Relaxed structures: Cd2SeTe

One point defect at a time was put into Cd2SeTe: Se vacancy; Te vacancy; Se-on-Te antisite. The perfect cell has 36 atoms. Its lattice was held, and the atoms relaxed.

A neutral Se vacancy in Cd2SeTe (P3m1), 36-atom cell, relaxed in PBE:
35
Lattice="6.7957 -3.9235 7.4133 0 -7.847 -7.4133 6.7957 3.9235 -7.4133" pbc="T T T"
Te 7.004 -3.731 -10.349
Cd 6.823 -3.812 -7.45
Cd 9.061 0.037 -7.374
Cd 9.061 -7.85 -7.296
Cd 4.479 -0.104 -7.277
Cd 2.264 -4.453 -6.857
Se 4.535 -2.691 -6.52
Se 9.061 -2.56 -6.518
Se 6.749 1.248 -6.462
Se 6.891 -6.457 -6.441
Se 11.231 -6.458 -6.441
Cd 2.265 -6.175 -4.596
Cd 4.578 -2.612 -3.845
Cd 9.061 -2.606 -3.831
Cd 6.816 1.441 -3.754
Cd 6.828 -6.613 -3.694
Cd 11.294 -6.613 -3.694
Te 4.322 -7.655 -2.936
Te 2.265 -3.853 -2.785
Te 4.561 0.033 -2.766
Te 9.061 0.017 -2.756
Te 6.821 -3.931 -2.734
Te 11.301 -3.931 -2.734
Te 9.061 -7.871 -2.463
Cd 4.503 -7.736 -0.037
Cd 5.129 -0.29 -0.036
Cd 12.993 -0.291 -0.036
Cd 6.847 -4.027 0.137
Se 6.792 -6.615 0.893
Se 4.576 -2.675 0.952
Se 9.061 -2.621 0.977
Cd 6.748 -6.536 3.568
Cd 4.511 -2.483 3.66
Cd 9.061 -2.499 3.663
Te 6.765 -3.89 4.648

A neutral Te vacancy in Cd2SeTe (P3m1), 36-atom cell, relaxed in PBE:
{"group": "R3m", "cell": {"a": 13.591, "c": 22.24}, "sites": [["Cd", "3a", 0, 0, 0.3728], ["Cd", "3a", 0, 0, 0.6712], ["Cd", "3a", 0, 0, 0.9962], ["Cd", "9b", 0.0789, 0.1579, 0.1624], ["Cd", "9b", 0.1035, 0.5518, 0.1651], ["Cd", "9b", 0.1055, 0.5527, 0.4939], ["Cd", "18c", 0.002, 0.3293, 0.0022], ["Se", "9b", 0.1072, 0.5536, 0.0427], ["Se", "9b", 0.1077, 0.2155, 0.0415], ["Se", "9b", 0.109, 0.5545, 0.3717], ["Te", "3a", 0, 0, 0.5407], ["Te", "3a", 0, 0, 0.8686], ["Te", "18c", 0.0048, 0.3198, 0.2067]]}

A neutral Se-on-Te antisite in Cd2SeTe (P3m1), 36-atom cell, relaxed in PBE:
{"group": "R3m", "cell": {"a": 13.591, "c": 22.24}, "sites": [["Cd", "3a", 0, 0, 0.0046], ["Cd", "3a", 0, 0, 0.3324], ["Cd", "3a", 0, 0, 0.6713], ["Cd", "9b", 0.1062, 0.2124, 0.1644], ["Cd", "9b", 0.1108, 0.5554, 0.4948], ["Cd", "9b", 0.1108, 0.2216, 0.4934], ["Cd", "18c", 0.0003, 0.3322, 0.0049], ["Se", "3a", 0, 0, 0.2091], ["Se", "9b", 0.1103, 0.2206, 0.0428], ["Se", "9b", 0.1104, 0.2208, 0.3723], ["Se", "9b", 0.111, 0.5555, 0.374], ["Te", "3a", 0, 0, 0.5422], ["Te", "3a", 0, 0, 0.8757], ["Te", "18c", 0.0006, 0.3325, 0.209]]}
